Relaxed structures: Au2AgAl

Films of Au2AgAl with (110) faces were cut to different thicknesses. Each has the bulk's composition, and bare surfaces. The in-plane lattice was held at the bulk's, and all atoms relaxed.

Au2AgAl (P4/mmm), relaxed in r2SCAN+D3(BJ):
{"group": "P4/mmm", "cell": {"a": 3.082, "c": 6.888}, "sites": [["Ag", "1c", 0.5, 0.5, 0], ["Al", "1d", 0.5, 0.5, 0.5], ["Au", "2g", 0, 0, 0.2775]]}

The (110) surface of Au2AgAl (P4/mmm), 4.4 Å film, relaxed in r2SCAN:
8
Lattice="6.9401 0 0 0 4.3851 0 0 0 15.1864" pbc="T T F"
Al 3.47 0 6.432
Au 1.983 2.193 6.521
Au 4.957 2.193 6.521
Ag 0 0 6.587
Ag 0 2.193 8.599
Au 1.983 0 8.666
Au 4.957 0 8.666
Al 3.47 2.193 8.754

The (110) surface of Au2AgAl (P4/mmm), 4.4 Å film, relaxed in PBEsol:
8
Lattice="6.8189 0 0 0 4.3725 0 0 0 15.1864" pbc="T T F"
Al 3.409 0 6.407
Au 1.938 2.186 6.531
Au 4.881 2.186 6.531
Ag 0 0 6.6
Ag 0 2.186 8.587
Au 1.938 0 8.656
Au 4.881 0 8.656
Al 3.409 2.186 8.78

The (110) surface of Au2AgAl (P4/mmm), 4.4 Å film, relaxed in r2SCAN+D3(BJ):
8
Lattice="6.8888 0 0 0 4.3581 0 0 0 15.1864" pbc="T T F"
Al 3.444 0 6.429
Au 1.956 2.179 6.506
Au 4.933 2.179 6.506
Ag 0 0 6.565
Ag 0 2.179 8.621
Au 1.956 0 8.681
Au 4.933 0 8.681
Al 3.444 2.179 8.758

The (110) surface of Au2AgAl (P4/mmm), 6.6 Å film, relaxed in r2SCAN:
12
Lattice="6.9401 0 0 0 4.3851 0 0 0 17.3729" pbc="T T F"
Al 3.47 0 6.385
Au 1.969 2.193 6.508
Au 4.972 2.193 6.508
Ag 0 0 6.598
Au 1.989 0 8.686
Au 4.952 0 8.686
Ag 0 2.193 8.686
Al 3.47 2.193 8.686
Ag 0 0 10.775
Au 1.969 2.193 10.865
Au 4.972 2.193 10.865
Al 3.47 0 10.988

The (110) surface of Au2AgAl (P4/mmm), 6.6 Å film, relaxed in PBEsol:
12
Lattice="6.8189 0 0 0 4.3725 0 0 0 17.3729" pbc="T T F"
Al 3.409 0 6.374
Au 1.914 2.186 6.519
Au 4.905 2.186 6.519
Ag 0 0 6.61
Au 1.944 0 8.686
Au 4.874 0 8.686
Ag 0 2.186 8.686
Al 3.409 2.186 8.686
Ag 0 0 10.763
Au 1.914 2.186 10.854
Au 4.905 2.186 10.854
Al 3.409 0 10.999

The (110) surface of Au2AgAl (P4/mmm), 6.6 Å film, relaxed in r2SCAN+D3(BJ):
12
Lattice="6.8888 0 0 0 4.3581 0 0 0 17.3729" pbc="T T F"
Al 3.444 0 6.38
Au 1.946 2.179 6.502
Au 4.943 2.179 6.502
Ag 0 0 6.58
Au 1.966 0 8.686
Au 4.923 0 8.686
Ag 0 2.179 8.686
Al 3.444 2.179 8.686
Ag 0 0 10.793
Au 1.946 2.179 10.871
Au 4.943 2.179 10.871
Al 3.444 0 10.993

The (110) surface of Au2AgAl (P4/mmm), 8.7 Å film, relaxed in r2SCAN:
16
Lattice="6.9401 0 0 0 4.3851 0 0 0 19.5593" pbc="T T F"
Al 3.47 0 6.455
Au 1.98 2.193 6.52
Au 4.961 2.193 6.52
Ag 0 0 6.567
Ag 0 2.193 8.639
Au 1.94 0 8.728
Au 5 0 8.728
Al 3.47 2.193 8.676
Au 1.94 2.193 10.832
Au 5 2.193 10.832
Ag 0 0 10.921
Al 3.47 0 10.883
Au 1.98 0 13.039
Au 4.961 0 13.039
Ag 0 2.193 12.992
Al 3.47 2.193 13.104

The (110) surface of Au2AgAl (P4/mmm), 8.7 Å film, relaxed in PBEsol:
16
Lattice="6.8189 0 0 0 4.3725 0 0 0 19.5593" pbc="T T F"
Al 3.409 0 6.435
Au 1.921 2.186 6.523
Au 4.898 2.186 6.523
Ag 0 0 6.58
Ag 0 2.186 8.646
Au 1.894 0 8.732
Au 4.925 0 8.732
Al 3.409 2.186 8.666
Au 1.894 2.186 10.827
Au 4.925 2.186 10.827
Ag 0 0 10.914
Al 3.409 0 10.893
Au 1.921 0 13.036
Au 4.898 0 13.036
Ag 0 2.186 12.979
Al 3.409 2.186 13.124

The (110) surface of Au2AgAl (P4/mmm), 8.7 Å film, relaxed in r2SCAN+D3(BJ):
16
Lattice="6.8888 0 0 0 4.3581 0 0 0 19.5593" pbc="T T F"
Al 3.444 0 6.453
Au 1.951 2.179 6.512
Au 4.938 2.179 6.512
Ag 0 0 6.559
Ag 0 2.179 8.644
Au 1.922 0 8.734
Au 4.967 0 8.734
Al 3.444 2.179 8.665
Au 1.922 2.179 10.825
Au 4.967 2.179 10.825
Ag 0 0 10.915
Al 3.444 0 10.895
Au 1.951 0 13.048
Au 4.938 0 13.048
Ag 0 2.179 13
Al 3.444 2.179 13.106
